Relaxed structures: SrBi2O4

In a sheet of SrBi2O4, a fraction x of the Sr atoms was replaced by Ba. Every composition used one cell of 14 atoms with 2 of these sites, and the atoms and the in-plane lattice relaxed.

A sheet of BaSrBi4O8, relaxed in PBE (GPAW):
14
Lattice="6.8224 0 0 0 4.4074 0 0 0 19.5549" pbc="T T F"
Bi 2.033 2.204 6.523
Bi 6.02 0 6.615
O 6.698 2.204 6.625
O 1.37 0 6.723
O 2.602 2.204 8.485
O 5.671 0 8.619
Ba 1.384 0 9.68
Sr 4.757 2.204 9.842
O 0.285 2.204 10.93
O 3.723 0 10.989
O 4.712 2.204 12.817
Bi 4.072 0 12.997
Bi 0.04 2.204 12.957
O 6.222 0 13.081

A sheet of BaBi2O4, relaxed in PBE (GPAW):
14
Lattice="7.1065 0 0 0 4.4491 0 0 0 19.6265" pbc="T T F"
Bi 6.399 0 6.577
Bi 2.087 2.225 6.558
O 7.041 2.225 6.571
O 1.446 0 6.741
O 2.572 2.225 8.54
O 6.014 0 8.578
Ba 1.417 0 9.776
Ba 4.947 2.225 9.851
O 0.35 2.225 11.049
O 3.792 0 11.086
O 4.918 2.225 12.885
Bi 7.071 2.225 13.049
Bi 4.277 0 13.068
O 6.43 0 13.056
